Relaxed structures: PtS2

Films of PtS2 with (001) faces were cut to different thicknesses. Each has the bulk's composition, and bare surfaces. The in-plane lattice was held at the bulk's, and all atoms relaxed.

PtS2 (Pnnm), relaxed in PBEsol (VASP):
{"group": "Pnnm", "cell": {"a": 5.253, "b": 5.443, "c": 3.676}, "sites": [["Pt", "2a", 0, 0, 0], ["S", "4g", 0.2425, 0.3748, 0]]}

The (001) surface of PtS2 (Pnnm), 3.7 Å film, relaxed in PBEsol (VASP):
6
Lattice="5.2535 0 0 0 5.4425 0 0 0 14.8422" pbc="T T F"
S 0.731 1.961 6.648
S 4.523 3.482 6.648
Pt 0 0 7.369
Pt 2.627 2.721 7.473
S 3.358 0.76 8.194
S 1.896 4.682 8.194

The (001) surface of PtS2 (Pnnm), 5.5 Å film, relaxed in PBEsol (VASP):
9
Lattice="5.2535 0 0 0 5.4425 0 0 0 16.6844" pbc="T T F"
S 0.849 2.11 6.578
S 4.405 3.332 6.578
Pt 0 0 6.864
S 3.515 0.6 8.342
Pt 2.627 2.721 8.342
S 1.739 4.843 8.342
Pt 0 0 9.82
S 0.849 2.11 10.107
S 4.405 3.332 10.107

The (001) surface of PtS2 (Pnnm), 7.4 Å film, relaxed in PBEsol (VASP):
12
Lattice="5.2535 0 0 0 5.4425 0 0 0 18.5266" pbc="T T F"
S 0.732 1.961 6.313
S 4.522 3.482 6.313
Pt 0 0 7.033
Pt 2.627 2.721 7.142
S 3.359 0.761 7.865
S 1.894 4.682 7.865
S 0.732 1.96 10.662
S 4.521 3.482 10.662
Pt 0 0 11.385
Pt 2.627 2.721 11.493
S 3.359 0.761 12.213
S 1.895 4.682 12.213

The (001) surface of PtS2 (Pnnm), 9.2 Å film, relaxed in PBEsol (VASP):
15
Lattice="5.2535 0 0 0 5.4425 0 0 0 20.3688" pbc="T T F"
S 0.855 2.097 6.601
S 4.398 3.346 6.601
Pt 0 0 6.933
Pt 2.627 2.721 8.3
S 3.552 0.597 8.364
S 1.701 4.845 8.364
Pt 0 0 10.184
S 1.219 2.081 10.184
S 4.035 3.362 10.184
S 3.552 0.597 12.005
S 1.701 4.845 12.005
Pt 2.627 2.721 12.069
Pt 0 0 13.436
S 0.855 2.097 13.768
S 4.398 3.346 13.768
